Relaxed structures: PbZnSSe

Hydrostatic pressure was applied to PbZnSSe. The atoms and the lattice relaxed at each pressure.

PbZnSSe (P4/mmm), unstable to distortion according to a learned potential, relaxed in PBE (GPAW):
{"group": "P4/mmm", "cell": {"a": 4.013, "c": 5.859}, "sites": [["Pb", "1d", 0.5, 0.5, 0.5], ["S", "1b", 0, 0, 0.5], ["Se", "1c", 0.5, 0.5, 0], ["Zn", "1a", 0, 0, 0]]}

PbZnSSe (P4/mmm), at 2 GPa, relaxed in r2SCAN (VASP):
{"group": "P4/mmm", "cell": {"a": 3.95, "c": 5.748}, "sites": [["Pb", "1d", 0.5, 0.5, 0.5], ["S", "1b", 0, 0, 0.5], ["Se", "1c", 0.5, 0.5, 0], ["Zn", "1a", 0, 0, 0]]}

PbZnSSe (P4/mmm), at 2 GPa, relaxed in PBEsol (Quantum ESPRESSO):
{"group": "P4/mmm", "cell": {"a": 3.909, "c": 5.674}, "sites": [["Pb", "1d", 0.5, 0.5, 0.5], ["S", "1b", 0, 0, 0.5], ["Se", "1c", 0.5, 0.5, 0], ["Zn", "1a", 0, 0, 0]]}

PbZnSSe (P4/mmm), at 2 GPa, relaxed in PBE (GPAW):
{"group": "P4/mmm", "cell": {"a": 3.973, "c": 5.781}, "sites": [["Pb", "1d", 0.5, 0.5, 0.5], ["S", "1b", 0, 0, 0.5], ["Se", "1c", 0.5, 0.5, 0], ["Zn", "1a", 0, 0, 0]]}

PbZnSSe (P4/mmm), at 4 GPa, relaxed in r2SCAN (VASP):
{"group": "P4/mmm", "cell": {"a": 3.917, "c": 5.691}, "sites": [["Pb", "1d", 0.5, 0.5, 0.5], ["S", "1b", 0, 0, 0.5], ["Se", "1c", 0.5, 0.5, 0], ["Zn", "1a", 0, 0, 0]]}

PbZnSSe (P4/mmm), at 4 GPa, relaxed in PBEsol (Quantum ESPRESSO):
{"group": "P4/mmm", "cell": {"a": 3.878, "c": 5.619}, "sites": [["Pb", "1d", 0.5, 0.5, 0.5], ["S", "1b", 0, 0, 0.5], ["Se", "1c", 0.5, 0.5, 0], ["Zn", "1a", 0, 0, 0]]}

PbZnSSe (P4/mmm), at 4 GPa, relaxed in PBE (GPAW):
{"group": "P4/mmm", "cell": {"a": 3.938, "c": 5.717}, "sites": [["Pb", "1d", 0.5, 0.5, 0.5], ["S", "1b", 0, 0, 0.5], ["Se", "1c", 0.5, 0.5, 0], ["Zn", "1a", 0, 0, 0]]}

PbZnSSe (P4/mmm), at 6 GPa, relaxed in r2SCAN (VASP):
{"group": "P4/mmm", "cell": {"a": 3.889, "c": 5.639}, "sites": [["Pb", "1d", 0.5, 0.5, 0.5], ["S", "1b", 0, 0, 0.5], ["Se", "1c", 0.5, 0.5, 0], ["Zn", "1a", 0, 0, 0]]}

PbZnSSe (P4/mmm), at 6 GPa, relaxed in PBEsol (Quantum ESPRESSO):
{"group": "P4/mmm", "cell": {"a": 3.851, "c": 5.571}, "sites": [["Pb", "1d", 0.5, 0.5, 0.5], ["S", "1b", 0, 0, 0.5], ["Se", "1c", 0.5, 0.5, 0], ["Zn", "1a", 0, 0, 0]]}

PbZnSSe (P4/mmm), at 6 GPa, relaxed in PBE (GPAW):
{"group": "P4/mmm", "cell": {"a": 3.906, "c": 5.661}, "sites": [["Pb", "1d", 0.5, 0.5, 0.5], ["S", "1b", 0, 0, 0.5], ["Se", "1c", 0.5, 0.5, 0], ["Zn", "1a", 0, 0, 0]]}
